Computed properties of FePtNi4 (Cmmm)

The starting structure is a calculated one from the Alexandria database (agm005745085).

VASP relaxed the cell in r2SCAN, with PBE PAW potentials (Fe, Ni, Pt), a 450 eV cutoff, Gaussian smearing of 0.1 eV. That geometry also served for OFR2 (VASP). A copy was also relaxed with PBEsol (VASP) and the machine-learned potential SevenNet-0.

Computing times, on virtual CPUs of a shared Intel Xeon server
Method | k-points | One run
r2SCAN (VASP) | 11×11×10 | not given
r2SCAN (GPAW) | 11×11×10 | 20 min on 8 CPUs
PBEsol (VASP) | 11×11×10 | not given
OFR2 (VASP) | 11×11×10 | not given
SevenNet-0 | n/a | under 1 s on 1 CPU
PBEsol+DMFT (w2dynamics) | 10×10×10 | not given
One run is the wall time to compute the 6-atom cell from scratch, at fixed geometry with those k-points, plus any analysis of its bands, orbitals and charges, which differs between methods. DMFT's k-points and times are for primitive cells, which can have fewer atoms, and one run covers its bands and all the iterations of its loop.

r2SCAN tends to overstate a metal's moments. OFR2 is an orbital-free form of r2SCAN, made for metals, which takes the density's Laplacian in place of the kinetic energy density. The density of states is a broadened average over interpolated bands, and can be 20% or more from the value at the Fermi level itself. Bulk FePtNi4 was computed with parallel spins. At its relaxed geometry under PBEsol, one antiparallel start ends about 40 meV per magnetic atom higher, and no other order was tried. The k-mesh alone can make changes of about 3% in the density of states, so its trend here is hardly resolved.

Property | r2SCAN | PBEsol | SevenNet-0 | OFR2
Formation energy (eV/atom) | −0.135 | −0.089 | −0.056 | n/a
Spin moment per atom (μB) | 1.09 | 0.97 | n/a | 1.01
Volume per atom (Å³) | 11.69 | 11.42 | 11.78 | n/a
Bulk modulus (GPa) | n/a | n/a | 194 | n/a
Density of states at E_F (states/eV per atom) | 0.75 | 1.02 | n/a | 0.93

It has no band gap in r2SCAN, and the states at the Fermi level are mainly Ni d. Dynamical mean-field theory (PBEsol+DMFT in w2dynamics; U = 6.6 eV and J = 0.82 eV on Fe d; U = 8.5 eV and J = 0.93 eV on Ni d) describes the paramagnet at 600 K. Such results depend on U and J. The paramagnet is a bad metal, in which d electrons of Fe scatter too strongly to form quasiparticles, so it has no mass enhancement. It has unscreened d moments of up to 2.6 μB.

At 0 K, SevenNet-0 finds no imaginary vibration in a supercell of 48 atoms.

The crystal is orthorhombic (Cmmm). Its primitive cell in POSCAR format:
FePtNi4
1.0
0 5.3341 1.8094
0 -5.3341 1.8094
3.633 0 0
Fe Ni Pt
1 4 1
Direct
0 0 0
0.6698 0.3302 0
0.3302 0.6698 0
0.8281 0.1719 0.5
0.1719 0.8281 0.5
0.5 0.5 0.5